Relaxed structures: Sc2Hf3C4N

In Sc2Hf3C4N, every N atom was replaced by B, O or P. Each began in the structure of Sc2Hf3C4N, and the atoms and the lattice relaxed within its symmetry.

Sc2Hf3C4B (R3m), held on the lattice of Sc2Hf3C4N, relaxed in PBEsol (VASP):
{"group": "R3m", "cell": {"a": 3.24, "c": 39.894}, "sites": [["B", "3a", 0, 0, 0.9007], ["C", "3a", 0, 0, 0.1001], ["C", "3a", 0, 0, 0.3015], ["C", "3a", 0, 0, 0.4975], ["C", "3a", 0, 0, 0.6998], ["Hf", "3a", 0, 0, 0.0025], ["Hf", "3a", 0, 0, 0.6039], ["Hf", "3a", 0, 0, 0.7983], ["Sc", "3a", 0, 0, 0.1959], ["Sc", "3a", 0, 0, 0.3998]]}
